Relaxed structures: Y2ScGaN4

The Sc and Y atoms of Y2ScGaN4 were arranged in different patterns on the sites that they share. All patterns used one cell of 16 atoms with 6 of these sites, and the atoms and the lattice relaxed.

Y2ScGaN4 (Pmmm), relaxed in HSE06 (VASP):
{"group": "Pmmm", "cell": {"a": 3.313, "b": 4.658, "c": 6.58}, "sites": [["Ga", "1b", 0.5, 0, 0], ["N", "1f", 0.5, 0.5, 0], ["N", "1h", 0.5, 0.5, 0.5], ["N", "2q", 0, 0, 0.2478], ["Sc", "1d", 0.5, 0, 0.5], ["Y", "2r", 0, 0.5, 0.2456]]}

Y2ScGaN4 (Fmmm), unstable to distortion according to a learned potential, relaxed in PBEsol (VASP):
{"group": "Fmmm", "cell": {"a": 6.535, "b": 9.416, "c": 12.914}, "sites": [["Ga", "8f", 0.25, 0.25, 0.25], ["N", "8d", 0.25, 0, 0.25], ["N", "8g", 0.2372, 0, 0.5], ["N", "16m", 0, 0.2435, 0.3661], ["Sc", "8i", 0, 0, 0.3725], ["Y", "8e", 0.25, 0.25, 0], ["Y", "8i", 0, 0, 0.131]]}

Y2ScGaN4 (Fmmm), unstable to distortion according to a learned potential, relaxed in r2SCAN (VASP):
{"group": "Fmmm", "cell": {"a": 6.571, "b": 9.477, "c": 13.011}, "sites": [["Ga", "8f", 0.25, 0.25, 0.25], ["N", "8d", 0.25, 0, 0.25], ["N", "8g", 0.2375, 0, 0.5], ["N", "16m", 0, 0.2435, 0.3655], ["Sc", "8i", 0, 0, 0.3722], ["Y", "8e", 0.25, 0.25, 0], ["Y", "8i", 0, 0, 0.1314]]}

Y2ScGaN4 (C2), unstable to distortion according to a learned potential, relaxed in PBEsol (VASP):
{"group": "C2", "cell": {"a": 6.605, "b": 13.055, "c": 5.702, "beta": 125.22}, "sites": [["Ga", "2a", 0, 0.2236, 0], ["Ga", "2a", 0, 0.7515, 0], ["N", "4c", 0.2304, 0.8676, 0.9998], ["N", "4c", 0.2341, 0.2377, 0.4825], ["N", "4c", 0.2379, 0.123, 0.9877], ["N", "4c", 0.2394, 0.9951, 0.4925], ["Sc", "2a", 0, 0.9906, 0], ["Sc", "2b", 0, 0.1175, 0.5], ["Y", "2a", 0, 0.4934, 0], ["Y", "2b", 0, 0.3609, 0.5], ["Y", "2b", 0, 0.6188, 0.5], ["Y", "2b", 0, 0.8628, 0.5]]}

Y2ScGaN4 (C2), unstable to distortion according to a learned potential, relaxed in r2SCAN (VASP):
{"group": "C2", "cell": {"a": 6.658, "b": 13.166, "c": 5.738, "beta": 125.23}, "sites": [["Ga", "2a", 0, 0.2206, 0], ["Ga", "2a", 0, 0.754, 0], ["N", "4c", 0.2262, 0.8671, 0.9998], ["N", "4c", 0.2282, 0.2379, 0.4703], ["N", "4c", 0.2391, 0.1228, 0.9877], ["N", "4c", 0.2403, 0.9952, 0.4937], ["Sc", "2a", 0, 0.9901, 0], ["Sc", "2b", 0, 0.1181, 0.5], ["Y", "2a", 0, 0.4938, 0], ["Y", "2b", 0, 0.3607, 0.5], ["Y", "2b", 0, 0.6194, 0.5], ["Y", "2b", 0, 0.8632, 0.5]]}
